Relaxed structures: PbSi5C3Ge3

A uniaxial stress strained PbSi5C3Ge3 along [1-100]. Positive strain is tensile. Indices refer to the conventional cell of the ordered crystal (P3m1). The atoms and the rest of the lattice relaxed, so that the only stress is the imposed one.

PbSi5C3Ge3 (P3m1), +0.75% uniaxial strain along [1-100], relaxed in PBEsol (GPAW):
{"group": "Cm", "cell": {"a": 6.27, "b": 3.585, "c": 17.995, "beta": 90.03}, "sites": [["C", "2a", 0.0011, 0, 0.448], ["C", "2a", 0.168, 0.5, 0.5826], ["C", "2a", 0.3338, 0, 0.3129], ["Ge", "2a", 0.0005, 0, 0.7796], ["Ge", "2a", 0.1652, 0.5, 0.1518], ["Ge", "2a", 0.3336, 0, 0.9655], ["Pb", "2a", 0.0001, 0, 0.6295], ["Si", "2a", 0.1656, 0.5, 0.0202], ["Si", "2a", 0.1668, 0.5, 0.4787], ["Si", "2a", 0.3323, 0, 0.8336], ["Si", "2a", 0.3334, 0, 0.2078], ["Si", "2a", 0.4996, 0.5, 0.3437]]}

PbSi5C3Ge3 (P3m1), +1.5% uniaxial strain along [1-100], relaxed in PBEsol (GPAW):
{"group": "Cm", "cell": {"a": 6.316, "b": 3.577, "c": 17.976, "beta": 90.08}, "sites": [["C", "2a", 0.0022, 0, 0.448], ["C", "2a", 0.1692, 0.5, 0.5828], ["C", "2a", 0.3346, 0, 0.3128], ["Ge", "2a", 0.0008, 0, 0.7799], ["Ge", "2a", 0.1638, 0.5, 0.1518], ["Ge", "2a", 0.3338, 0, 0.9656], ["Pb", "2a", 0.0002, 0, 0.6295], ["Si", "2a", 0.1646, 0.5, 0.02], ["Si", "2a", 0.1668, 0.5, 0.4787], ["Si", "2a", 0.3314, 0, 0.8335], ["Si", "2a", 0.3336, 0, 0.2076], ["Si", "2a", 0.499, 0.5, 0.3436]]}

PbSi5C3Ge3 (P3m1), +2.25% uniaxial strain along [1-100], relaxed in PBEsol (GPAW):
{"group": "Cm", "cell": {"a": 6.363, "b": 3.569, "c": 17.96, "beta": 90.15}, "sites": [["C", "2a", 0.0035, 0, 0.448], ["C", "2a", 0.1703, 0.5, 0.5829], ["C", "2a", 0.3355, 0, 0.3127], ["Ge", "2a", 0.0011, 0, 0.78], ["Ge", "2a", 0.1625, 0.5, 0.1519], ["Ge", "2a", 0.3341, 0, 0.9657], ["Pb", "2a", 0.0002, 0, 0.6294], ["Si", "2a", 0.1637, 0.5, 0.0199], ["Si", "2a", 0.1664, 0.5, 0.4787], ["Si", "2a", 0.3306, 0, 0.8334], ["Si", "2a", 0.3339, 0, 0.2074], ["Si", "2a", 0.4983, 0.5, 0.3436]]}

PbSi5C3Ge3 (P3m1), +2.25% uniaxial strain along [1-100], other dimensions held, relaxed in PBEsol (GPAW):
{"group": "Cm", "cell": {"a": 6.363, "b": 3.593, "c": 18.015, "beta": 90.0}, "sites": [["C", "2a", 0.0024, 0, 0.4479], ["C", "2a", 0.1688, 0.5, 0.5828], ["C", "2a", 0.3352, 0, 0.3125], ["Ge", "2a", 0.0011, 0, 0.7803], ["Ge", "2a", 0.164, 0.5, 0.1519], ["Ge", "2a", 0.3341, 0, 0.9659], ["Pb", "2a", 0.4994, 0.5, 0.6294], ["Si", "2a", 0.1644, 0.5, 0.0199], ["Si", "2a", 0.1662, 0.5, 0.4788], ["Si", "2a", 0.3313, 0, 0.8334], ["Si", "2a", 0.3341, 0, 0.2073], ["Si", "2a", 0.4988, 0.5, 0.3436]]}
